Relaxed structures: Ca3Cu2FeO6

Biaxial strain was applied to Ca3Cu2FeO6 in the (001) plane. Positive strain is tensile. The atoms and the rest of the lattice relaxed, so that the only stress is the imposed one.

Ca3Cu2FeO6 (P4/mmm), +0.5% biaxial strain in the (001) plane, spin-polarized, relaxed in PBEsol (VASP):
{"group": "P4/mmm", "cell": {"a": 3.841, "c": 9.497}, "sites": [["Ca", "1c", 0.5, 0.5, 0], ["Ca", "2h", 0.5, 0.5, 0.324], ["Cu", "2g", 0, 0, 0.1693], ["Fe", "1b", 0, 0, 0.5], ["O", "2e", 0, 0.5, 0.5], ["O", "4i", 0, 0.5, 0.1674]]}

Ca3Cu2FeO6 (P4/mmm), +1% biaxial strain in the (001) plane, spin-polarized, relaxed in PBEsol (VASP):
{"group": "P4/mmm", "cell": {"a": 3.86, "c": 9.477}, "sites": [["Ca", "1c", 0.5, 0.5, 0], ["Ca", "2h", 0.5, 0.5, 0.3239], ["Cu", "2g", 0, 0, 0.1694], ["Fe", "1b", 0, 0, 0.5], ["O", "2e", 0, 0.5, 0.5], ["O", "4i", 0, 0.5, 0.1675]]}

Ca3Cu2FeO6 (P4/mmm), +1.5% biaxial strain in the (001) plane, spin-polarized, relaxed in PBEsol (VASP):
{"group": "P4/mmm", "cell": {"a": 3.879, "c": 9.458}, "sites": [["Ca", "1c", 0.5, 0.5, 0], ["Ca", "2h", 0.5, 0.5, 0.3239], ["Cu", "2g", 0, 0, 0.1695], ["Fe", "1b", 0, 0, 0.5], ["O", "2e", 0, 0.5, 0.5], ["O", "4i", 0, 0.5, 0.1677]]}

Ca3Cu2FeO6 (P4/mmm), +1.5% biaxial strain in the (001) plane, other dimensions held, spin-polarized, relaxed in PBEsol (VASP):
{"group": "P4/mmm", "cell": {"a": 3.879, "c": 9.519}, "sites": [["Ca", "1c", 0.5, 0.5, 0], ["Ca", "2h", 0.5, 0.5, 0.3235], ["Cu", "2g", 0, 0, 0.1693], ["Fe", "1b", 0, 0, 0.5], ["O", "2e", 0, 0.5, 0.5], ["O", "4i", 0, 0.5, 0.1676]]}
